Relaxed structures: Cd

Hydrostatic pressure was applied to Cd. The atoms and the lattice relaxed at each pressure.

Cd (P63/mmc), relaxed in optB86b-vdW (VASP):
{"group": "P6_3/mmc", "cell": {"a": 2.975, "c": 5.688}, "sites": [["Cd", "2c", "1/3", "2/3", 0.25]]}

Cd (P63/mmc), relaxed in SOGGA (VASP):
{"group": "P6_3/mmc", "cell": {"a": 2.936, "c": 5.537}, "sites": [["Cd", "2c", "1/3", "2/3", 0.25]]}

Cd (P63/mmc), relaxed in HSE06 (our DFT code):
{"group": "P6_3/mmc", "cell": {"a": 2.978, "c": 5.885}, "sites": [["Cd", "2c", "1/3", "2/3", 0.25]]}

Cd (P63/mmc), at 1.5 GPa, relaxed in r2SCAN (our DFT code):
{"group": "P6_3/mmc", "cell": {"a": 2.943, "c": 5.701}, "sites": [["Cd", "2c", "1/3", "2/3", 0.25]]}

Cd (P63/mmc), at 1.5 GPa, relaxed in optB86b-vdW (VASP):
{"group": "P6_3/mmc", "cell": {"a": 2.961, "c": 5.584}, "sites": [["Cd", "2c", "1/3", "2/3", 0.25]]}

Cd (P63/mmc), at 1.5 GPa, relaxed in SOGGA (VASP):
{"group": "P6_3/mmc", "cell": {"a": 2.926, "c": 5.441}, "sites": [["Cd", "2c", "1/3", "2/3", 0.25]]}

Cd (P63/mmc), at 1.5 GPa, relaxed in r2SCAN+SOC (our DFT code):
{"group": "P6_3/mmc", "cell": {"a": 2.941, "c": 5.701}, "sites": [["Cd", "2c", "1/3", "2/3", 0.25]]}

Cd (P63/mmc), at 1.5 GPa, relaxed in HSE06 (our DFT code):
{"group": "P6_3/mmc", "cell": {"a": 2.957, "c": 5.785}, "sites": [["Cd", "2c", "1/3", "2/3", 0.25]]}

Cd (P63/mmc), at 3 GPa, relaxed in optB86b-vdW (VASP):
{"group": "P6_3/mmc", "cell": {"a": 2.948, "c": 5.5}, "sites": [["Cd", "2c", "1/3", "2/3", 0.25]]}

Cd (P63/mmc), at 3 GPa, relaxed in SOGGA (VASP):
{"group": "P6_3/mmc", "cell": {"a": 2.913, "c": 5.385}, "sites": [["Cd", "2c", "1/3", "2/3", 0.25]]}

Cd (P63/mmc), at 3 GPa, relaxed in r2SCAN+SOC (our DFT code):
{"group": "P6_3/mmc", "cell": {"a": 2.926, "c": 5.617}, "sites": [["Cd", "2c", "1/3", "2/3", 0.25]]}

Cd (P63/mmc), at 3 GPa, relaxed in HSE06 (our DFT code):
{"group": "P6_3/mmc", "cell": {"a": 2.939, "c": 5.706}, "sites": [["Cd", "2c", "1/3", "2/3", 0.25]]}

Cd (P63/mmc), at 6 GPa, relaxed in r2SCAN (our DFT code) (doubtful: the k-mesh, or the interpolation on it, may be too coarse):
{"group": "P6_3/mmc", "cell": {"a": 3.016, "c": 4.983}, "sites": [["Cd", "2c", "1/3", "2/3", 0.25]]}

Cd (P63/mmc), at 6 GPa, relaxed in PBEsol (our DFT code) (doubtful: the k-mesh, or the interpolation on it, may be too coarse):
{"group": "P6_3/mmc", "cell": {"a": 2.988, "c": 4.934}, "sites": [["Cd", "2c", "1/3", "2/3", 0.25]]}

Cd (P63/mmc), at 6 GPa, relaxed in optB86b-vdW (VASP) (doubtful: the k-mesh, or the interpolation on it, may be too coarse):
{"group": "P6_3/mmc", "cell": {"a": 3.047, "c": 4.898}, "sites": [["Cd", "2c", "1/3", "2/3", 0.25]]}

Cd (P63/mmc), at 6 GPa, relaxed in SOGGA (VASP) (doubtful: the k-mesh, or the interpolation on it, may be too coarse):
{"group": "P6_3/mmc", "cell": {"a": 2.981, "c": 4.899}, "sites": [["Cd", "2c", "1/3", "2/3", 0.25]]}

Cd (P63/mmc), at 6 GPa, relaxed in r2SCAN+SOC (our DFT code):
{"group": "P6_3/mmc", "cell": {"a": 3.019, "c": 4.965}, "sites": [["Cd", "2c", "1/3", "2/3", 0.25]]}

Cd (P63/mmc), at 6 GPa, relaxed in HSE06 (our DFT code) (doubtful: the k-mesh, or the interpolation on it, may be too coarse):
{"group": "P6_3/mmc", "cell": {"a": 3.06, "c": 4.924}, "sites": [["Cd", "2c", "1/3", "2/3", 0.25]]}
